ZrSnMoO6 (Cm)

This crystal was built from Zr2MoO6 (P-1) by replacing 50% of the Zr by Hf in an ordered pattern, then replacing Hf by Sn.

Method
r2SCAN: meta-GGA DFT (VASP), gave the structure
PET-OMat-S: machine-learned potential, relaxed for itself

Computing times, on virtual CPUs of a shared AMD EPYC server
Method | k-points | One run
r2SCAN (VASP) | 9×8×9 | not given
r2SCAN (GPAW) | 9×8×9 | 46 min on 8 CPUs
rMS-RPBEl (VASP) | 9×8×9 | not given
HSE06 (VASP) | 5×4×5 | not given
PET-OMat-S | n/a | under 1 s on 1 CPU
PBEsol+DMFT (w2dynamics) | 10×8×10 | not given
One run is the wall time to compute the 9-atom cell from scratch, at fixed geometry with those k-points, plus any analysis of its bands, orbitals and charges, which differs between methods. DMFT's k-points and times are for primitive cells, which can have fewer atoms, and one run covers its bands and all the iterations of its loop.

r2SCAN tends to overstate a metal's moments. r2SCAN often misses the gap of magnetic compounds like this one. The density of states is a broadened average over interpolated bands, and can be 20% or more from the value at the Fermi level itself. The spins were started parallel, and another order may lie lower.

Structure
The crystal is monoclinic (Cm). Its primitive cell in POSCAR format:
ZrSnMoO6
1.0
3.2912 -0.0066 0.0245
0.008 4.1636 0.0493
1.5943 2.0974 7.4805
O Sn Zr Mo
6 1 1 1
Direct
0.1032 0.7978 0.7936
0.8984 0.2075 0.2032
0.2662 0.7661 0.4676
0.7357 0.2554 0.5286
0.4395 0.7351 0.1211
0.5579 0.264 0.8842
0.3287 0.3105 0.3425
0.6712 0.6706 0.6576
0.9992 0.993 0.0015

Stability
At 0 K, PET-OMat-S finds no imaginary vibration in a supercell of 72 atoms.

Properties
Formation energy (eV/atom): r2SCAN gives −2.453
Spin moment per atom (μB): r2SCAN gives 0.22
Volume per atom (Å³): r2SCAN gives 11.33, PET-OMat-S gives 12.11
Bulk modulus (GPa): PET-OMat-S gives 119
Density of states at E_F (states/eV per atom): r2SCAN gives 0.14

It has no band gap in r2SCAN, and the states at the Fermi level are mainly Mo d. Dynamical mean-field theory (PBEsol+DMFT in w2dynamics; U = 3.7 eV and J = 0.53 eV on Mo d; a static U of 8 eV on O p) describes the paramagnet at 600 K. Such results depend on U and J, and some true Mott insulators stay metals. The paramagnet is a bad metal, in which d electrons of Mo scatter too strongly to form quasiparticles, so it has no mass enhancement. It has unscreened d moments of up to 1.8 μB.